Relaxed structures: La3Au3Al4Ga2

Shear strain was applied to La3Au3Al4Ga2 between [001] and [010]. The strain is the decrease of the right angle between them, in hundredths of a radian. Indices refer to the conventional cell of the ordered crystal (Cm). On the hexagonal axes of the simpler crystal in which Al and Ga aren't told apart, [010] is of the type <11-20>. Only the atoms relaxed in the strained cells.

La3Au3Al4Ga2 (Cm), +1.8% shear strain between [001] and [010], relaxed in r2SCAN (VASP):
12
Lattice="-6.0766 -0.0536 0.0564 2.9193 0.0252 -6.8654 1.5189 -6.4898 3.405" pbc="T T T"
Ga -0.328 -0.004 -5.365
Al 1.537 -2.142 -4.849
Au 1.487 -4.325 -3.484
La -1.592 -2.166 -3.397
Ga 1.231 -2.156 -1.962
Al -2.981 -4.362 -1.407
Al -2.94 -0.04 -1.388
Au -3.045 -6.512 0.015
La -0.02 -4.334 -0.029
Au -3 -2.212 0.011
La -6.069 -0.073 0.063
Al -3.164 -4.36 1.451

La3Au3Al4Ga2 (Cm), +1.8% shear strain between [001] and [010], relaxed in PBEsol (VASP):
12
Lattice="-5.9371 -0.0534 0.0007 2.79 0.0251 -6.791 1.5152 -6.4697 3.3952" pbc="T T T"
Ga -0.382 -0.005 -5.324
Al 1.481 -2.138 -4.811
Au 1.41 -4.311 -3.439
La -1.582 -2.158 -3.389
Ga 1.171 -2.148 -1.93
Al -2.904 -4.348 -1.435
Al -2.863 -0.037 -1.416
Au -2.983 -6.494 -0.01
La -0.018 -4.321 -0.032
Au -2.939 -2.203 -0.014
La -5.926 -0.074 0.007
Al -3.103 -4.347 1.423

La3Au3Al4Ga2 (Cm), +3.6% shear strain between [001] and [010], relaxed in r2SCAN (VASP):
12
Lattice="-6.0766 -0.1072 0.0564 2.9193 0.0503 -6.8654 1.4592 -6.4756 3.4056" pbc="T T T"
Ga -0.33 -0.007 -5.365
Al 1.517 -2.13 -4.848
Au 1.448 -4.313 -3.484
La -1.613 -2.183 -3.397
Ga 1.212 -2.145 -1.963
Al -3.02 -4.388 -1.406
Al -2.94 -0.067 -1.388
Au -3.107 -6.538 0.017
La -0.058 -4.332 -0.027
Au -3.019 -2.238 0.01
La -6.069 -0.128 0.063
Al -3.204 -4.383 1.451

La3Au3Al4Ga2 (Cm), +3.6% shear strain between [001] and [010], relaxed in PBEsol (VASP):
12
Lattice="-5.9371 -0.1068 0.0007 2.79 0.0502 -6.791 1.4568 -6.4556 3.3952" pbc="T T T"
Ga -0.383 -0.008 -5.325
Al 1.462 -2.126 -4.811
Au 1.37 -4.3 -3.439
La -1.602 -2.173 -3.39
Ga 1.151 -2.137 -1.931
Al -2.942 -4.374 -1.435
Al -2.861 -0.064 -1.415
Au -3.042 -6.52 -0.009
La -0.057 -4.32 -0.032
Au -2.958 -2.229 -0.015
La -5.926 -0.128 0.007
Al -3.144 -4.371 1.423

La3Au3Al4Ga2 (Cm), +5.4% shear strain between [001] and [010], relaxed in r2SCAN (VASP):
12
Lattice="-6.0766 -0.1608 0.0564 2.9193 0.0755 -6.8654 1.3994 -6.4614 3.4061" pbc="T T T"
Ga -0.332 -0.011 -5.365
Al 1.498 -2.118 -4.846
Au 1.407 -4.302 -3.483
La -1.632 -2.198 -3.396
Ga 1.192 -2.132 -1.965
Al -3.06 -4.414 -1.405
Al -2.939 -0.093 -1.386
Au -3.167 -6.563 0.019
La -0.099 -4.33 -0.028
Au -3.035 -2.264 0.008
La 0.006 -0.024 0.008
Al -3.245 -4.407 1.45

La3Au3Al4Ga2 (Cm), +5.4% shear strain between [001] and [010], relaxed in PBEsol (VASP):
12
Lattice="-5.9371 -0.1603 0.0007 2.79 0.0753 -6.791 1.3984 -6.4414 3.3952" pbc="T T T"
Ga -0.385 -0.012 -5.324
Al 1.444 -2.113 -4.81
Au 1.33 -4.288 -3.438
La -1.621 -2.188 -3.389
Ga 1.132 -2.126 -1.933
Al -2.979 -4.4 -1.434
Al -2.859 -0.09 -1.414
Au -3.101 -6.546 -0.008
La -0.096 -4.318 -0.032
Au -2.976 -2.255 -0.016
La -5.926 -0.183 0.007
Al -3.185 -4.396 1.422
